Relaxed structures: InGa2Al3N6

In InGa2Al3N6, every Al atom was replaced by B, Sc, Y or Sb. Each began in the structure of InGa2Al3N6, and the atoms and the lattice relaxed within its symmetry.

InGa2Al3N6 (Amm2), unstable to distortion according to a learned potential, relaxed in r2SCAN (VASP):
{"group": "Amm2", "cell": {"a": 4.508, "b": 3.362, "c": 17.645}, "sites": [["Al", "2b", 0.5, 0, 0.1072], ["Al", "2b", 0.5, 0, 0.4449], ["Al", "2b", 0.5, 0, 0.7821], ["Ga", "2a", 0, 0, 0.5515], ["Ga", "2a", 0, 0, 0.8933], ["In", "2a", 0, 0, 0.2203], ["N", "2a", 0, 0, 0.1019], ["N", "2a", 0, 0, 0.4445], ["N", "2a", 0, 0, 0.7876], ["N", "2b", 0.5, 0, 0.2209], ["N", "2b", 0.5, 0, 0.5543], ["N", "2b", 0.5, 0, 0.8915]]}

InGa2Al3N6 (Amm2), unstable to distortion according to a learned potential, relaxed in PBEsol (VASP):
{"group": "Amm2", "cell": {"a": 4.515, "b": 3.361, "c": 17.634}, "sites": [["Al", "2b", 0.5, 0, 0.1073], ["Al", "2b", 0.5, 0, 0.4449], ["Al", "2b", 0.5, 0, 0.7819], ["Ga", "2a", 0, 0, 0.5516], ["Ga", "2a", 0, 0, 0.8933], ["In", "2a", 0, 0, 0.2203], ["N", "2a", 0, 0, 0.1019], ["N", "2a", 0, 0, 0.4445], ["N", "2a", 0, 0, 0.7876], ["N", "2b", 0.5, 0, 0.2209], ["N", "2b", 0.5, 0, 0.5544], ["N", "2b", 0.5, 0, 0.8914]]}

InGa2Sc3N6 (Amm2), unstable to distortion according to a learned potential, relaxed in PBEsol (VASP):
{"group": "Amm2", "cell": {"a": 4.551, "b": 3.574, "c": 18.745}, "sites": [["Ga", "2a", 0, 0, 0.1075], ["Ga", "2a", 0, 0, 0.4486], ["In", "2a", 0, 0, 0.7787], ["N", "2a", 0, 0, 0.2125], ["N", "2a", 0, 0, 0.5554], ["N", "2a", 0, 0, 0.8982], ["N", "2b", 0.5, 0, 0.1092], ["N", "2b", 0.5, 0, 0.4456], ["N", "2b", 0.5, 0, 0.7787], ["Sc", "2b", 0.5, 0, 0.2187], ["Sc", "2b", 0.5, 0, 0.5551], ["Sc", "2b", 0.5, 0, 0.8918]]}

InGa2Y3N6 (Amm2), unstable to distortion according to a learned potential, relaxed in PBEsol (VASP):
{"group": "Amm2", "cell": {"a": 4.726, "b": 3.783, "c": 19.759}, "sites": [["Ga", "2a", 0, 0, 0.5511], ["Ga", "2a", 0, 0, 0.8915], ["In", "2a", 0, 0, 0.2228], ["N", "2a", 0, 0, 0.1015], ["N", "2a", 0, 0, 0.4447], ["N", "2a", 0, 0, 0.7874], ["N", "2b", 0.5, 0, 0.2218], ["N", "2b", 0.5, 0, 0.5547], ["N", "2b", 0.5, 0, 0.8903], ["Y", "2b", 0.5, 0, 0.1089], ["Y", "2b", 0.5, 0, 0.4447], ["Y", "2b", 0.5, 0, 0.7806]]}

InGa2Sb3N6 (Amm2), unstable to distortion according to a learned potential, relaxed in PBEsol (VASP):
{"group": "Amm2", "cell": {"a": 4.4, "b": 3.316, "c": 24.795}, "sites": [["Ga", "2a", 0, 0, 0.5322], ["Ga", "2a", 0, 0, 0.8917], ["In", "2a", 0, 0, 0.2144], ["N", "2a", 0, 0, 0.069], ["N", "2a", 0, 0, 0.4427], ["N", "2a", 0, 0, 0.8155], ["N", "2b", 0.5, 0, 0.2537], ["N", "2b", 0.5, 0, 0.5413], ["N", "2b", 0.5, 0, 0.8899], ["Sb", "2b", 0.5, 0, 0.0972], ["Sb", "2b", 0.5, 0, 0.4496], ["Sb", "2b", 0.5, 0, 0.8028]]}

InGa2Sb3N6 (Amm2), held on the lattice of InGa2Al3N6, relaxed in r2SCAN (VASP):
{"group": "Amm2", "cell": {"a": 4.508, "b": 3.362, "c": 17.645}, "sites": [["Ga", "2a", 0, 0, 0.5484], ["Ga", "2a", 0, 0, 0.8941], ["In", "2a", 0, 0, 0.2098], ["N", "2a", 0, 0, 0.0777], ["N", "2a", 0, 0, 0.4403], ["N", "2a", 0, 0, 0.7914], ["N", "2b", 0.5, 0, 0.2446], ["N", "2b", 0.5, 0, 0.5519], ["N", "2b", 0.5, 0, 0.8928], ["Sb", "2b", 0.5, 0, 0.119], ["Sb", "2b", 0.5, 0, 0.4452], ["Sb", "2b", 0.5, 0, 0.7847]]}

InGa2Sb3N6 (Amm2), held on the lattice of InGa2Al3N6, relaxed in PBEsol (VASP):
{"group": "Amm2", "cell": {"a": 4.515, "b": 3.361, "c": 17.634}, "sites": [["Ga", "2a", 0, 0, 0.1054], ["Ga", "2a", 0, 0, 0.4491], ["In", "2a", 0, 0, 0.7855], ["N", "2a", 0, 0, 0.209], ["N", "2a", 0, 0, 0.5566], ["N", "2a", 0, 0, 0.91], ["N", "2b", 0.5, 0, 0.1071], ["N", "2b", 0.5, 0, 0.4471], ["N", "2b", 0.5, 0, 0.7712], ["Sb", "2b", 0.5, 0, 0.2173], ["Sb", "2b", 0.5, 0, 0.5551], ["Sb", "2b", 0.5, 0, 0.8866]]}
